Orthorhombic Na4Fe4PAs3 from first principles

This crystal was derived from Na4Mn4PAs3 (Pmm2; itself made from NaMnAs by substitution) by replacing Mn by Fe.

The geometry is from PBEsol (420 eV cutoff) under symmetry constraints. Values from the machine-learned potential PET-OMat-S follow a separate relaxation.

Computing times, on virtual CPUs of a shared Intel Xeon (Granite Rapids) server
Method | k-points | One run
PBEsol | 9×5×5 | 1.9 min on 2 CPUs
PET-OMat-S | n/a | under 1 s on 1 CPU
One run is the wall time to compute the 12-atom cell from scratch, at fixed geometry with those k-points, plus any analysis of its bands, orbitals and charges, which differs between methods.

The density of states is a broadened average over interpolated bands, and can be 20% or more from the value at the Fermi level itself. The properties listed below are for a state with no moment on Fe. The formation energy's elemental references include orthorhombic P.

{"space_group": "Pmm2 (No. 25)", "abc_angstrom": [3.835, 7.666, 6.832], "angles": [90, 90, 90], "sites": [["Na", "2g", 0, 0.2594, 0.3471], ["Na", "1c", 0.5, 0, 0.6515], ["Na", "1d", 0.5, 0.5, 0.6515], ["P", "1d", 0.5, 0.5, 0.1625], ["Fe", "2h", 0.5, 0.2534, 0.0045], ["Fe", "1a", 0, 0, 0.0038], ["Fe", "1b", 0, 0.5, 0.0063], ["As", "2g", 0, 0.2498, 0.8158], ["As", "1c", 0.5, 0, 0.1897]]}

Property | Method and value
Formation energy (eV/atom) | PBEsol gives −0.360, PET-OMat-S gives −0.326
Volume per atom (Å³) | PBEsol gives 16.74, PET-OMat-S gives 17.57
Bulk modulus (GPa) | PET-OMat-S gives 42
Density of states within 0.4 eV of E_F (states/eV per atom) | PBEsol gives 0.54

It has no band gap in PBEsol, and the states at the Fermi level are mainly Fe d.

At 0 K, PET-OMat-S finds no imaginary vibration in a supercell of 48 atoms.